Crystal record: ZrTaSi2 (Pm)

ZrTaSi2 was modelled from ZrTiSi2 (Pm; itself made from TiSi by substitution) by replacing Ti by Ta.

PBEsol: plane-wave DFT (VASP), gave the structure
MACE-MPA-0: machine-learned potential, relaxed for itself

Computing times, on virtual CPUs of a shared server
Method | k-points | One run
PBEsol (VASP) | 6×9×3 | not given
rSCAN (GPAW) | 6×9×3 | 14 min on 8 CPUs
MACE-MPA-0 | n/a | under 1 s on 1 CPU
One run is the wall time to compute the 16-atom cell from scratch, at fixed geometry with those k-points, plus any analysis of its bands, orbitals and charges, which differs between methods.

The density of states is a broadened average over interpolated bands, and can be 20% or more from the value at the Fermi level itself.

The crystal is monoclinic (Pm). Its primitive cell in extended XYZ format, in Å:
16
Lattice="5.1287 0 -0.0314 0 3.757 0 -0.0825 0 13.3503" pbc="T T T"
Si 4.375 1.878 3.514
Si 0.695 0 2.98
Si 1.828 0 6.439
Si 3.272 1.878 0.201
Si 4.335 1.878 10.335
Si 0.651 0 9.811
Si 1.784 0 12.967
Si 3.239 1.878 7.037
Ta 3.188 0 2.044
Ta 1.845 1.878 11.175
Ta 3.156 0 8.927
Ta 4.4 0 12.134
Zr 1.89 1.878 4.487
Zr 4.446 0 5.474
Zr 0.649 1.878 1.079
Zr 0.615 1.878 7.947

Formation energy (eV/atom): PBEsol gives −0.738, MACE-MPA-0 gives −0.689
Volume per atom (Å³): PBEsol gives 16.08, MACE-MPA-0 gives 16.38
Bulk modulus (GPa): MACE-MPA-0 gives 173
Density of states within 0.4 eV of E_F (states/eV per atom): PBEsol gives 0.44

It has no band gap in PBEsol, and the states at the Fermi level are mainly Ta d and Zr d.

At 0 K, MACE-MPA-0 finds no imaginary vibration in a supercell of 64 atoms.